Relaxed structures: La2Ir2O7

In La2Ir2O7, one O atom in 28 (next to 4 La) was replaced by N, F or S. All runs used one cell of 44 atoms, in which the atoms and the lattice relaxed.

La2Ir2O7 (Fd-3m), relaxed in r2SCAN:
{"group": "Fd-3m", "origin": 2, "cell": {"a": 10.49}, "sites": [["Ir", "16d", 0, 0, 0.5], ["La", "16c", 0, 0, 0], ["O", "8a", 0.125, 0.125, 0.125], ["O", "48f", 0.0783, 0.375, 0.875]]}

La2Ir2O7 (Fd-3m), relaxed in PBEsol:
{"group": "Fd-3m", "origin": 2, "cell": {"a": 10.428}, "sites": [["Ir", "16d", 0, 0, 0.5], ["La", "16c", 0, 0, 0], ["O", "8a", 0.125, 0.125, 0.125], ["O", "48f", 0.0791, 0.375, 0.875]]}

La2Ir2O7 (Fd-3m), relaxed in r2SCAN+D3(BJ):
{"group": "Fd-3m", "origin": 2, "cell": {"a": 10.465}, "sites": [["Ir", "16d", 0, 0, 0.5], ["La", "16c", 0, 0, 0], ["O", "8a", 0.125, 0.125, 0.125], ["O", "48f", 0.0785, 0.375, 0.875]]}

La2Ir2O7 (started in Fd-3m), relaxed in HSE06:
{"group": "I4_1/amd", "origin": 2, "cell": {"a": 7.383, "c": 10.446}, "sites": [["Ir", "8d", 0, 0, 0.5], ["La", "8c", 0, 0, 0], ["O", "4a", 0, 0.25, 0.875], ["O", "8e", 0, 0.25, 0.1727], ["O", "16g", 0.2027, 0.0473, 0.375]]}

N substituting for O (next to 4 La) in La2Ir2O7 (Fd-3m), 1 in 28, relaxed in r2SCAN:
{"group": "P-4m2", "cell": {"a": 7.42, "c": 10.496}, "sites": [["Ir", "4j", 0, 0.2499, 0.3747], ["Ir", "4k", 0.2498, 0.5, 0.1248], ["La", "4j", 0, 0.2504, 0.8742], ["La", "4k", 0.2531, 0.5, 0.6228], ["N", "1c", 0.5, 0.5, 0.5], ["O", "1a", 0, 0, 0], ["O", "2e", 0, 0, 0.2976], ["O", "2f", 0.5, 0.5, 0.1999], ["O", "2g", 0, 0.5, 0.048], ["O", "2g", 0, 0.5, 0.4506], ["O", "2g", 0, 0.5, 0.7531], ["O", "4h", 0.2975, 0.2975, 0], ["O", "4i", 0.2, 0.2, 0.5], ["O", "8l", 0.2002, 0.2974, 0.2487]]}

N substituting for O (next to 4 La) in La2Ir2O7 (Fd-3m), 1 in 28, relaxed in PBEsol:
{"group": "P-4m2", "cell": {"a": 7.376, "c": 10.434}, "sites": [["Ir", "4j", 0, 0.2499, 0.3747], ["Ir", "4k", 0.2498, 0.5, 0.1247], ["La", "4j", 0, 0.2504, 0.8742], ["La", "4k", 0.2529, 0.5, 0.6229], ["N", "1c", 0.5, 0.5, 0.5], ["O", "1a", 0, 0, 0], ["O", "2e", 0, 0, 0.2969], ["O", "2f", 0.5, 0.5, 0.201], ["O", "2g", 0, 0.5, 0.047], ["O", "2g", 0, 0.5, 0.4514], ["O", "2g", 0, 0.5, 0.7529], ["O", "4h", 0.2967, 0.2967, 0], ["O", "4i", 0.2011, 0.2011, 0.5], ["O", "8l", 0.201, 0.2965, 0.2487]]}

N substituting for O (next to 4 La) in La2Ir2O7 (Fd-3m), 1 in 28, relaxed in r2SCAN+D3(BJ):
{"group": "P-4m2", "cell": {"a": 7.402, "c": 10.47}, "sites": [["Ir", "4j", 0, 0.2499, 0.3748], ["Ir", "4k", 0.2498, 0.5, 0.1248], ["La", "4j", 0, 0.2504, 0.8742], ["La", "4k", 0.253, 0.5, 0.6228], ["N", "1c", 0.5, 0.5, 0.5], ["O", "1a", 0, 0, 0], ["O", "2e", 0, 0, 0.2975], ["O", "2f", 0.5, 0.5, 0.2001], ["O", "2g", 0, 0.5, 0.0478], ["O", "2g", 0, 0.5, 0.4508], ["O", "2g", 0, 0.5, 0.753], ["O", "4h", 0.2973, 0.2973, 0], ["O", "4i", 0.2002, 0.2002, 0.5], ["O", "8l", 0.2004, 0.2972, 0.2487]]}

N substituting for O (next to 4 La) in La2Ir2O7 (Fd-3m), 1 in 28, relaxed in HSE06:
{"group": "P-4m2", "cell": {"a": 7.385, "c": 10.448}, "sites": [["Ir", "4j", 0, 0.2494, 0.3753], ["Ir", "4k", 0.2493, 0.5, 0.1253], ["La", "4j", 0, 0.2503, 0.8744], ["La", "4k", 0.2531, 0.5, 0.623], ["N", "1c", 0.5, 0.5, 0.5], ["O", "1a", 0, 0, 0], ["O", "2e", 0, 0, 0.2977], ["O", "2f", 0.5, 0.5, 0.1984], ["O", "2g", 0, 0.5, 0.0507], ["O", "2g", 0, 0.5, 0.4515], ["O", "2g", 0, 0.5, 0.7533], ["O", "4h", 0.2972, 0.2972, 0], ["O", "4i", 0.1984, 0.1984, 0.5], ["O", "8l", 0.199, 0.2976, 0.2494]]}

N substituting for O (next to 4 La) in La2Ir2O7 (Fd-3m), 1 in 28, relaxed in HISS:
{"group": "P-4m2", "cell": {"a": 7.37, "c": 10.431}, "sites": [["Ir", "4j", 0, 0.2478, 0.3765], ["Ir", "4k", 0.2488, 0.5, 0.1272], ["La", "4j", 0, 0.2503, 0.8758], ["La", "4k", 0.2526, 0.5, 0.6237], ["N", "1c", 0.5, 0.5, 0.5], ["O", "1a", 0, 0, 0], ["O", "2e", 0, 0, 0.2934], ["O", "2f", 0.5, 0.5, 0.1963], ["O", "2g", 0, 0.5, 0.0566], ["O", "2g", 0, 0.5, 0.4568], ["O", "2g", 0, 0.5, 0.7531], ["O", "4h", 0.2962, 0.2962, 0], ["O", "4i", 0.1942, 0.1942, 0.5], ["O", "8l", 0.1952, 0.2961, 0.2512]]}

F substituting for O (next to 4 La) in La2Ir2O7 (Fd-3m), 1 in 28, relaxed in r2SCAN:
{"group": "P-4m2", "cell": {"a": 7.424, "c": 10.5}, "sites": [["F", "1c", 0.5, 0.5, 0.5], ["Ir", "4j", 0, 0.2503, 0.3755], ["Ir", "4k", 0.2501, 0.5, 0.1254], ["La", "4j", 0, 0.2491, 0.8766], ["La", "4k", 0.2444, 0.5, 0.6292], ["O", "1a", 0, 0, 0], ["O", "2e", 0, 0, 0.2959], ["O", "2f", 0.5, 0.5, 0.207], ["O", "2g", 0, 0.5, 0.0457], ["O", "2g", 0, 0.5, 0.4562], ["O", "2g", 0, 0.5, 0.7501], ["O", "4h", 0.2958, 0.2958, 0], ["O", "4i", 0.2071, 0.2071, 0.5], ["O", "8l", 0.2061, 0.2958, 0.2512]]}

F substituting for O (next to 4 La) in La2Ir2O7 (Fd-3m), 1 in 28, relaxed in PBEsol:
{"group": "P-4m2", "cell": {"a": 7.379, "c": 10.437}, "sites": [["F", "1c", 0.5, 0.5, 0.5], ["Ir", "4j", 0, 0.2502, 0.3755], ["Ir", "4k", 0.2501, 0.5, 0.1254], ["La", "4j", 0, 0.2491, 0.8766], ["La", "4k", 0.2444, 0.5, 0.6292], ["O", "1a", 0, 0, 0], ["O", "2e", 0, 0, 0.295], ["O", "2f", 0.5, 0.5, 0.2074], ["O", "2g", 0, 0.5, 0.045], ["O", "2g", 0, 0.5, 0.4571], ["O", "2g", 0, 0.5, 0.7502], ["O", "4h", 0.295, 0.295, 0], ["O", "4i", 0.2076, 0.2076, 0.5], ["O", "8l", 0.2069, 0.2951, 0.2513]]}

F substituting for O (next to 4 La) in La2Ir2O7 (Fd-3m), 1 in 28, relaxed in r2SCAN+D3(BJ):
{"group": "P-4m2", "cell": {"a": 7.406, "c": 10.474}, "sites": [["F", "1c", 0.5, 0.5, 0.5], ["Ir", "4j", 0, 0.2503, 0.3755], ["Ir", "4k", 0.2501, 0.5, 0.1254], ["La", "4j", 0, 0.2491, 0.8765], ["La", "4k", 0.2444, 0.5, 0.6292], ["O", "1a", 0, 0, 0], ["O", "2e", 0, 0, 0.2957], ["O", "2f", 0.5, 0.5, 0.2071], ["O", "2g", 0, 0.5, 0.0455], ["O", "2g", 0, 0.5, 0.4563], ["O", "2g", 0, 0.5, 0.7501], ["O", "4h", 0.2957, 0.2957, 0], ["O", "4i", 0.2073, 0.2073, 0.5], ["O", "8l", 0.2062, 0.2956, 0.2512]]}

F substituting for O (next to 4 La) in La2Ir2O7 (Fd-3m), 1 in 28, relaxed in HSE06:
{"group": "P-4m2", "cell": {"a": 7.392, "c": 10.454}, "sites": [["F", "1c", 0.5, 0.5, 0.5], ["Ir", "4j", 0, 0.2517, 0.3733], ["Ir", "4k", 0.251, 0.5, 0.1244], ["La", "4j", 0, 0.2501, 0.8766], ["La", "4k", 0.2451, 0.5, 0.6288], ["O", "1a", 0, 0, 0], ["O", "2e", 0, 0, 0.2982], ["O", "2f", 0.5, 0.5, 0.2115], ["O", "2g", 0, 0.5, 0.0395], ["O", "2g", 0, 0.5, 0.4485], ["O", "2g", 0, 0.5, 0.7492], ["O", "4h", 0.2985, 0.2985, 0], ["O", "4i", 0.2087, 0.2087, 0.5], ["O", "8l", 0.2066, 0.2991, 0.2506]]}

F substituting for O (next to 4 La) in La2Ir2O7 (Fd-3m), 1 in 28, relaxed in HISS:
{"group": "P-4m2", "cell": {"a": 7.343, "c": 10.535}, "sites": [["F", "1c", 0.5, 0.5, 0.5], ["Ir", "4j", 0, 0.2501, 0.3757], ["Ir", "4k", 0.2493, 0.5, 0.1255], ["La", "4j", 0, 0.2491, 0.8766], ["La", "4k", 0.245, 0.5, 0.6299], ["O", "1a", 0, 0, 0], ["O", "2e", 0, 0, 0.3055], ["O", "2f", 0.5, 0.5, 0.1978], ["O", "2g", 0, 0.5, 0.0553], ["O", "2g", 0, 0.5, 0.4475], ["O", "2g", 0, 0.5, 0.75], ["O", "4h", 0.2933, 0.2933, 0], ["O", "4i", 0.2095, 0.2095, 0.5], ["O", "8l", 0.2079, 0.2936, 0.2512]]}

S substituting for O (next to 4 La) in La2Ir2O7 (Fd-3m), 1 in 28, relaxed in r2SCAN:
44
Lattice="5.3412 -5.2992 0.0777 5.2927 5.2507 0.0236 0.1014 -0.0542 10.6161" pbc="T T T"
O 5.352 -3.189 0.073
O 5.388 -0.139 0.119
O 8.571 -0.041 0.095
O 5.391 3.135 0.107
O 2.229 -0.062 0.158
O 7.954 -2.615 0.666
La 6.821 1.238 1.25
Ir 1.339 1.301 1.381
Ir 4.013 3.949 1.359
La 4.141 -1.405 1.548
O 5.36 -5.309 2.248
O 4.836 2.568 2.632
O 7.966 -0.483 2.657
O 2.647 0.515 2.736
O 7.969 2.544 2.73
O 5.852 -2.704 2.761
O 5.33 0.02 3.169
Ir 6.641 -1.265 3.979
Ir 4.024 1.329 4.007
La 6.541 3.832 3.96
La 9.048 1.105 4.128
O 8.211 -2.419 4.729
O 5.084 -1.978 5.127
O 10.592 -0.1 5.32
O 3.149 0.022 5.354
O 7.394 -0.036 5.401
O 5.36 2.105 5.382
La 6.614 -3.581 5.86
O 7.908 2.631 5.894
Ir 3.953 -1.304 6.67
Ir 6.671 1.254 6.73
La 4.373 4.021 6.944
O 5.352 -0.051 7.5
O 4.858 -2.768 7.823
S 2.725 2.13 7.81
O 8.044 0.376 8.056
O 5.976 2.563 8.096
O 2.947 -0.715 8.231
O 0.204 -0.068 8.608
La 6.439 -1.475 9.141
Ir 4.143 -4.061 9.341
Ir 1.543 -1.385 9.384
La 4.082 1.306 9.782
O 2.834 -2.722 10.169
